Crystal record: PdCu4Ga (F-43m)

This crystal was modelled from PdCu4In (F-43m) by replacing In by Ga.

How was it computed?
We optimised the atoms and lattice with plane-wave r2SCAN in VASP, keeping the symmetry. For comparison we relaxed it with the machine-learned potential MACE-MPA-0.

Computing times, on virtual CPUs of a shared Intel Xeon server
Method | k-points | One run
r2SCAN (VASP) | 10×10×10 | not given
r2SCAN (GPAW) | 10×10×10 | 5.1 min on 2 CPUs
rMS-RPBEl (VASP) | 10×10×10 | not given
MACE-MPA-0 | n/a | under 1 s on 1 CPU
One run is the wall time to compute the 6-atom cell from scratch, at fixed geometry with those k-points, plus any analysis of its bands, orbitals and charges, which differs between methods.

A machine-learned potential finds that this structure, once disturbed, distorts and gains at least 117 meV per atom. The density of states is a broadened average over interpolated bands, and can be 20% or more from the value at the Fermi level itself.

What does the calculation predict?
Method | Formation energy (eV/atom) | Volume per atom (Å³) | Bulk modulus (GPa) | Density of states at E_F (states/eV per atom)
r2SCAN | −0.046 | 12.83 | n/a | 0.32
MACE-MPA-0 | −0.061 | 13.32 | 114 | n/a

It has no band gap in r2SCAN.

What is known of its stability?
At 0 K, MACE-MPA-0 finds a vibration that is very soft or unstable.

Where are the atoms?
Cubic, F-43m (No. 216), with a = 6.752 Å
Cu 16e (0.125, 0.125, 0.625)
Pd 4a (0, 0, 0)
Ga 4c (1/4, 1/4, 1/4)